Relaxed structures: Ta2Te3

In a sheet of Ta2Te3, one Te atom in 18 (site 2 of 3) was replaced by S or Cl. All runs used one cell of 30 atoms, in which the atoms and the in-plane lattice relaxed.

A sheet of Ta2Te3, relaxed in r2SCAN:
30
Lattice="-10.4646 0 0 5.2323 -10.302 0 0 0 17.9489" pbc="T T F"
Te -6.976 -3.123 6.547
Te -3.488 -3.123 6.547
Te 0 -3.123 6.547
Te -3.488 -10.109 7.257
Te 0 -10.109 7.257
Te 3.488 -10.109 7.257
Te -5.232 -6.684 7.264
Te -1.744 -6.684 7.264
Te 1.744 -6.684 7.264
Ta -5.232 -4.019 8.557
Ta -1.744 -4.019 8.557
Ta 1.744 -4.019 8.557
Ta -6.976 -1.52 8.813
Ta -3.488 -1.52 8.813
Ta 0 -1.52 8.813
Ta -5.232 -8.782 9.136
Ta -1.744 -8.782 9.136
Ta 1.744 -8.782 9.136
Ta -6.976 -6.283 9.392
Ta -3.488 -6.283 9.392
Ta 0 -6.283 9.392
Te -6.976 -3.618 10.685
Te -3.488 -3.618 10.685
Te 0 -3.618 10.685
Te -8.72 -0.193 10.692
Te -5.232 -0.193 10.692
Te -1.744 -0.193 10.692
Te -5.232 -7.179 11.402
Te -1.744 -7.179 11.402
Te 1.744 -7.179 11.402

A sheet of Ta2Te3, relaxed in PBEsol:
30
Lattice="-10.2023 0 0 5.1012 -10.1699 0 0 0 17.9489" pbc="T T F"
Te -6.802 -3.065 6.504
Te -3.401 -3.065 6.504
Te 0 -3.065 6.504
Te -3.401 -9.974 7.253
Te 0 -9.974 7.253
Te 3.401 -9.974 7.253
Te -5.101 -6.586 7.255
Te -1.7 -6.586 7.255
Te 1.7 -6.586 7.255
Ta -5.101 -3.982 8.529
Ta -1.7 -3.982 8.529
Ta 1.7 -3.982 8.529
Ta -6.802 -1.497 8.805
Ta -3.401 -1.497 8.805
Ta 0 -1.497 8.805
Ta -5.101 -8.673 9.144
Ta -1.7 -8.673 9.144
Ta 1.7 -8.673 9.144
Ta -6.802 -6.188 9.42
Ta -3.401 -6.188 9.42
Ta 0 -6.188 9.42
Te -6.802 -3.584 10.694
Te -3.401 -3.584 10.694
Te 0 -3.584 10.694
Te -8.502 -0.195 10.696
Te -5.101 -0.195 10.696
Te -1.7 -0.195 10.696
Te -5.101 -7.104 11.445
Te -1.7 -7.104 11.445
Te 1.7 -7.104 11.445

A sheet of Ta2Te3, relaxed in HSE06:
30
Lattice="-10.4188 0 0 5.2094 -10.2669 0 0 0 17.9489" pbc="T T F"
Te -6.946 -3.105 6.561
Te -3.473 -3.105 6.561
Te 0 -3.105 6.561
Te -3.473 -10.075 7.266
Te 0 -10.075 7.266
Te 3.473 -10.075 7.266
Te -5.209 -6.667 7.266
Te -1.736 -6.667 7.266
Te 1.736 -6.667 7.266
Ta -5.209 -4.005 8.561
Ta -1.736 -4.005 8.561
Ta 1.736 -4.005 8.561
Ta -6.946 -1.519 8.815
Ta -3.473 -1.519 8.815
Ta 0 -1.519 8.815
Ta -5.209 -8.748 9.134
Ta -1.736 -8.748 9.134
Ta 1.736 -8.748 9.134
Ta -6.946 -6.262 9.388
Ta -3.473 -6.262 9.388
Ta 0 -6.262 9.388
Te -6.946 -3.6 10.683
Te -3.473 -3.6 10.683
Te 0 -3.6 10.683
Te -8.682 -0.192 10.683
Te -5.209 -0.192 10.683
Te -1.736 -0.192 10.683
Te -5.209 -7.162 11.388
Te -1.736 -7.162 11.388
Te 1.736 -7.162 11.388

S substituting for Te (site 2 of 3) in a sheet of Ta2Te3, 1 in 18, relaxed in r2SCAN:
30
Lattice="-10.4817 0 0 5.2408 -10.2938 0 0 0 17.9489" pbc="T T F"
Te -6.992 -3.107 6.561
Te -3.489 -3.107 6.561
Te 0 -3.119 6.557
Te -3.482 -10.112 7.266
Te 0 -10.104 7.282
Te 3.482 -10.112 7.266
Te -5.241 -6.675 7.285
Te -1.741 -6.667 7.291
Te 1.741 -6.667 7.291
Ta -5.241 -3.989 8.542
Ta -1.745 -4.013 8.57
Ta 1.745 -4.013 8.57
Ta -6.973 -1.515 8.84
Ta -3.509 -1.515 8.84
Ta 0 -1.537 8.82
Ta -5.241 -8.784 9.115
Ta -1.733 -8.768 9.153
Ta 1.733 -8.768 9.153
Ta -6.993 -6.291 9.426
Ta -3.488 -6.291 9.426
Ta 0 -6.284 9.433
Te -6.982 -3.636 10.69
Te -3.499 -3.636 10.69
Te 0 -3.622 10.704
Te -8.745 -0.179 10.697
Te -5.241 -0.184 10.719
Te -1.736 -0.179 10.697
S -5.241 -7.184 10.921
Te -1.784 -7.175 11.433
Te 1.784 -7.175 11.433

S substituting for Te (site 2 of 3) in a sheet of Ta2Te3, 1 in 18, relaxed in PBEsol:
30
Lattice="-10.2025 0 0 5.1013 -10.1663 0 0 0 17.9489" pbc="T T F"
Te -6.804 -3.057 6.523
Te -3.398 -3.057 6.523
Te 0 -3.067 6.513
Te -3.39 -9.986 7.257
Te 0 -9.975 7.276
Te 3.39 -9.986 7.257
Te -5.101 -6.585 7.268
Te -1.696 -6.578 7.278
Te 1.696 -6.578 7.278
Ta -5.101 -3.954 8.53
Ta -1.695 -3.969 8.55
Ta 1.695 -3.969 8.55
Ta -6.796 -1.495 8.833
Ta -3.407 -1.495 8.833
Ta 0 -1.513 8.814
Ta -5.101 -8.684 9.121
Ta -1.694 -8.66 9.16
Ta 1.694 -8.66 9.16
Ta -6.797 -6.199 9.444
Ta -3.406 -6.199 9.444
Ta 0 -6.19 9.448
Te -6.8 -3.599 10.71
Te -3.403 -3.599 10.71
Te 0 -3.587 10.722
Te -8.513 -0.183 10.709
Te -5.101 -0.184 10.722
Te -1.69 -0.183 10.709
S -5.101 -7.116 10.971
Te -1.736 -7.092 11.461
Te 1.736 -7.092 11.461

S substituting for Te (site 2 of 3) in a sheet of Ta2Te3, 1 in 18, relaxed in HSE06:
30
Lattice="-10.3979 0 0 5.1989 -10.2645 0 0 0 17.9489" pbc="T T F"
Te -6.933 -3.09 6.569
Te -3.465 -3.09 6.569
Te 0 -3.101 6.568
Te -3.453 -10.084 7.274
Te 0 -10.076 7.288
Te 3.453 -10.084 7.274
Te -5.199 -6.664 7.283
Te -1.728 -6.653 7.284
Te 1.728 -6.653 7.284
Ta -5.199 -3.983 8.551
Ta -1.737 -4.006 8.571
Ta 1.737 -4.006 8.571
Ta -6.912 -1.517 8.843
Ta -3.486 -1.517 8.843
Ta 0 -1.538 8.823
Ta -5.199 -8.748 9.117
Ta -1.716 -8.735 9.152
Ta 1.716 -8.735 9.152
Ta -6.939 -6.272 9.419
Ta -3.459 -6.272 9.419
Ta 0 -6.266 9.423
Te -6.927 -3.62 10.694
Te -3.471 -3.62 10.694
Te 0 -3.61 10.698
Te -8.674 -0.179 10.692
Te -5.199 -0.178 10.716
Te -1.724 -0.179 10.692
S -5.199 -7.172 10.924
Te -1.768 -7.16 11.423
Te 1.768 -7.16 11.423

Cl substituting for Te (site 2 of 3) in a sheet of Ta2Te3, 1 in 18, relaxed in r2SCAN:
30
Lattice="-10.5082 0 0 5.2541 -10.2549 0 0 0 17.9489" pbc="T T F"
Te -7.011 -3.093 6.563
Te -3.497 -3.093 6.563
Te 0 -3.11 6.555
Te -3.492 -10.053 7.272
Te 0 -10.076 7.283
Te 3.492 -10.053 7.272
Te -5.254 -6.653 7.318
Te -1.733 -6.653 7.258
Te 1.733 -6.653 7.258
Ta -5.254 -3.974 8.545
Ta -1.753 -4.013 8.572
Ta 1.753 -4.013 8.572
Ta -6.99 -1.509 8.847
Ta -3.518 -1.509 8.847
Ta 0 -1.519 8.817
Ta -5.254 -8.797 9.117
Ta -1.73 -8.733 9.156
Ta 1.73 -8.733 9.156
Ta -7.078 -6.258 9.389
Ta -3.43 -6.258 9.389
Ta 0 -6.262 9.416
Te -7.001 -3.632 10.698
Te -3.507 -3.632 10.698
Te 0 -3.6 10.697
Te -8.774 -0.177 10.708
Te -5.254 -0.189 10.724
Te -1.734 -0.177 10.708
Cl -5.254 -7.119 10.967
Te -1.782 -7.142 11.435
Te 1.782 -7.142 11.435

Cl substituting for Te (site 2 of 3) in a sheet of Ta2Te3, 1 in 18, relaxed in PBEsol:
30
Lattice="-10.2419 0 0 5.1209 -10.1383 0 0 0 17.9489" pbc="T T F"
Te 0 -3.067 6.517
Te -6.83 -3.045 6.529
Te -3.412 -3.045 6.529
Te 0 -9.958 7.28
Te -3.406 -9.939 7.266
Te 3.406 -9.939 7.266
Te -5.121 -6.575 7.272
Te -1.699 -6.567 7.267
Te 1.699 -6.567 7.267
Ta -5.121 -3.956 8.534
Ta -1.709 -3.975 8.545
Ta 1.709 -3.975 8.545
Ta -6.827 -1.489 8.838
Ta -3.415 -1.489 8.838
Ta 0 -1.49 8.809
Ta -5.121 -8.684 9.127
Ta -1.695 -8.636 9.161
Ta 1.695 -8.636 9.161
Ta -6.85 -6.172 9.416
Ta -3.392 -6.172 9.416
Ta 0 -6.176 9.442
Te -6.83 -3.595 10.714
Te -3.412 -3.595 10.714
Te 0 -3.573 10.707
Te -8.552 -0.181 10.715
Te -5.121 -0.187 10.722
Te -1.69 -0.181 10.715
Cl -5.121 -7.067 11.017
Te -1.738 -7.072 11.453
Te 1.738 -7.072 11.453

Cl substituting for Te (site 2 of 3) in a sheet of Ta2Te3, 1 in 18, relaxed in HSE06:
30
Lattice="-10.4426 0 0 5.2213 -10.2214 0 0 0 17.9489" pbc="T T F"
Te -6.968 -3.074 6.57
Te -3.474 -3.074 6.57
Te 0 -3.088 6.56
Te -3.468 -10.016 7.279
Te 0 -10.043 7.287
Te 3.468 -10.016 7.279
Te -5.221 -6.635 7.339
Te -1.72 -6.635 7.26
Te 1.72 -6.635 7.26
Ta -5.221 -3.956 8.541
Ta -1.74 -4 8.57
Ta 1.74 -4 8.57
Ta -6.942 -1.506 8.845
Ta -3.501 -1.506 8.845
Ta 0 -1.517 8.815
Ta -5.221 -8.772 9.119
Ta -1.713 -8.7 9.157
Ta 1.713 -8.7 9.157
Ta -7.048 -6.242 9.395
Ta -3.395 -6.242 9.395
Ta 0 -6.238 9.413
Te -6.959 -3.615 10.689
Te -3.484 -3.615 10.689
Te 0 -3.58 10.691
Te -8.718 -0.181 10.7
Te -5.221 -0.194 10.717
Te -1.725 -0.181 10.7
Cl -5.221 -7.1 10.954
Te -1.764 -7.13 11.435
Te 1.764 -7.13 11.435
